Orthorhombic YTaN2O from first principles

This crystal was derived from LaTaN2O (Pmc21) by replacing La by Y.

Method
The geometry is from r2SCAN (our DFT code, 500 eV cutoff) under symmetry constraints. Single-point runs followed with the hybrid HSE06 (our DFT code).

Computing times, on virtual CPUs of a shared AMD EPYC server
Method | k-points | One run
r2SCAN (our DFT code) | 7×5×5 | 44 s on 1 CPU
rSCAN (VASP) | 7×5×5 | not given
HLE17 (VASP) | 7×5×5 | not given
HSE06 (our DFT code) | 4×3×3 | 48 s on 1 CPU
HISS+SOC (our DFT code) | 4×3×3 | 3.3 min on 2 CPUs
One run is the wall time to compute the 10-atom cell from scratch, at fixed geometry with those k-points, plus any analysis of its bands, orbitals and charges, which differs between methods. Semilocal runs correct the energies, forces and stresses of HSE06 (our DFT code) for a coarse k-mesh, and a single run's time leaves them out.

For the thermal conductivity, force constants were fitted to randomly displaced supercells, with k-meshes of their own, for the phonons' Boltzmann equation with three-phonon, four-phonon and isotope scattering. The crystal is perfect, ordered and at its 0 K volume, and conduction and scattering by electrons are left out. With r2SCAN or PBEsol, half of about 90 measured crystals came within a fifth and nine in ten within a factor of 2, not counting the softest and most anharmonic, for which no value is given. Heat that tunnels between modes is added, by Wigner's formula. Where vibrations are sensitive to thermal motion, as here, PBEsol has typically come out a sixth too low. The HSE06 k-mesh is coarse, which can put its gap about 0.05 eV off.

Structure
The crystal is orthorhombic (Pmc21). Its primitive cell in JSON:
{"lattice_angstrom": [[3.9587, 0.0, 0.0], [0.0, 5.566, 0.0], [0.0, 0.0, 5.7204]], "species": ["N", "N", "N", "N", "O", "O", "Y", "Y", "Ta", "Ta"], "fractional": [[0.0, 0.1983, 0.4303], [0.0, 0.8017, 0.9303], [0.5, 0.4403, 0.7723], [0.5, 0.5597, 0.2723], [0.5, 0.0736, 0.125], [0.5, 0.9264, 0.625], [0.0, 0.2304, 0.0168], [0.0, 0.7696, 0.5168], [0.5, 0.261, 0.4858], [0.5, 0.739, 0.9858]]}

Properties
Method | Band gap (eV) | Formation energy (eV/atom) | Volume per atom (Å³) | Mean lattice thermal conductivity at 300 K (W/(m K))
r2SCAN | 1.86 | −2.198 | 12.60 | 3.22
HSE06 | 2.48 | n/a | n/a | n/a

In r2SCAN the gap is indirect; the valence edge is mainly N p; the conduction edge is mainly Ta d. With a new fit of force constants to other supercells, with denser k-meshes, and a denser mesh of phonons, r2SCAN gives a mean lattice thermal conductivity at 300 K of 3.60 W/(m K).

Stability
At 0 K, r2SCAN finds no imaginary vibration at the zone centre, though the machine-learned potential PET-OMat-S finds it unstable, with imaginary vibration in a supercell of 80 atoms (down to 43i cm⁻¹).